SrVSbO6 (Cm)

SrVSbO6 was built from SrV2O6 (C2/m) by replacing 50% of the V by Sb in an ordered pattern.

Structure relaxed by r2SCAN in the program VASP. Also run on that structure: G0W0@HSE06 (VASP). Relaxed separately: PBEsol (VASP) and the machine-learned potential PET-OMAD-S+D3(BJ).

Computing times, on virtual CPUs of a shared Intel Xeon server
Method | k-points | One run
r2SCAN (VASP) | 7×7×4 | 4.4 min on 2 CPUs
PBEsol (VASP) | 7×7×4 | 4 min on 1 CPU
MS2 (VASP) | 7×7×4 | 4.7 min on 2 CPUs
DSH (VASP) | 4×4×2 | 13 min on 12 CPUs
HSE06 (VASP) | 4×4×2 | 12 min on 12 CPUs
G0W0@HSE06 (VASP) | 4×4×2 | 62 min on 16 CPUs
evGW0@r2SCAN (VASP) | 4×4×2 | 21 min on 16 CPUs
PET-OMAD-S+D3(BJ) | n/a | under 1 s on 1 CPU
One run is the wall time to compute the 9-atom cell from scratch, at fixed geometry with those k-points, plus any analysis of its bands, orbitals and charges, which differs between methods. One run of DSH (VASP) leaves out the run for its permittivity. Semilocal runs correct the energies, forces and stresses of HSE06 (VASP) for a coarse k-mesh, and a single run's time leaves them out.

The G0W0@HSE06 gap is rough, as its basis and k-mesh aren't fully converged. Spin-orbit coupling is left out of the properties listed below, though the crystal holds Sb.

Monoclinic, Cm (No. 8), with a = 9.567 Å, b = 3.840 Å, c = 7.462 Å, β = 114.0°
O 2a (0.001, 0, 0.668), 2a (0.985, 0, 0.332), 2a (0.298, 0, 0.435), 2a (0.697, 0, 0.549), 2a (0.329, 0, 0.866), 2a (0.689, 0, 0.160)
Sb 2a (0.176, 0, 0.607)
V 2a (0.825, 0, 0.388)
Sr 2a (0, 0, 0.995)

Sr has 6 O at 2.44 to 2.58 Å; V has 6 O at 1.66 to 2.08 Å; Sb has 6 O at 1.89 to 2.12 Å.

At 0 K, r2SCAN finds a vibration that is very soft or unstable.

Property | Method and value
Band gap (eV) | r2SCAN gives 2.10, G0W0@HSE06 gives 4.39, PBEsol gives 1.83
Formation energy (eV/atom) | r2SCAN gives −2.387, PBEsol gives −2.239
Volume per atom (Å³) | r2SCAN gives 13.91, PBEsol gives 13.87, PET-OMAD-S+D3(BJ) gives 13.52
Long-wavelength refractive index | PBEsol gives 2.15

In r2SCAN the gap is nearly direct; the valence edge is mainly O p; the conduction edge is mainly V d. The self-consistent evGW0@r2SCAN in the program VASP gives a band gap of 4.49 eV. Local-orbital vdW-DF2 in the program SIESTA disagrees on the volume per atom, giving 15.25 Å³.